Relaxed structures: SrTiO3

The amount of La in SrTiO3 was varied, by putting it in place of one Sr atom in cells of 35 and 20 atoms. In each cell the atoms and the lattice relaxed.

La substituting for Sr in SrTiO3 (Pm-3m), 14.3% La, relaxed in PBE (Quantum ESPRESSO):
{"group": "R-3", "cell": {"a": 14.745, "c": 6.827}, "sites": [["La", "3a", 0, 0, 0], ["O", "9e", 0, 0.5, 0], ["O", "18f", 0.0223, 0.9053, 0.3295], ["O", "18f", 0.0231, 0.4055, 0.3371], ["O", "18f", 0.0691, 0.2097, 0.0024], ["Sr", "18f", 0.0476, 0.8094, 0.6669], ["Ti", "3b", 0, 0, 0.5], ["Ti", "18f", 0.0478, 0.809, 0.1663]]}

La substituting for Sr in SrTiO3 (Pm-3m), 25% La, spin-polarized, relaxed in PBE (Quantum ESPRESSO):
{"group": "Im-3m", "cell": {"a": 7.888}, "sites": [["La", "2a", 0, 0, 0], ["O", "24h", 0, 0.2469, 0.2469], ["Sr", "6b", 0, 0, 0.5], ["Ti", "8c", 0.25, 0.25, 0.25]]}

La substituting for Sr in SrTiO3 (Pm-3m), 25% La, spin-polarized, relaxed in SCAN (VASP):
{"group": "R3m", "cell": {"a": 11.08, "c": 6.785}, "sites": [["La", "3a", 0, 0, 0.9998], ["O", "9b", 0.0823, 0.1646, 0.6708], ["O", "9b", 0.1646, 0.0823, 0.3292], ["O", "18c", 0, 0.2469, 0], ["Sr", "9b", 0.1667, 0.3334, 0.3334], ["Ti", "3a", 0, 0, 0.5002], ["Ti", "9b", 0.1668, 0.3335, 0.8334]]}
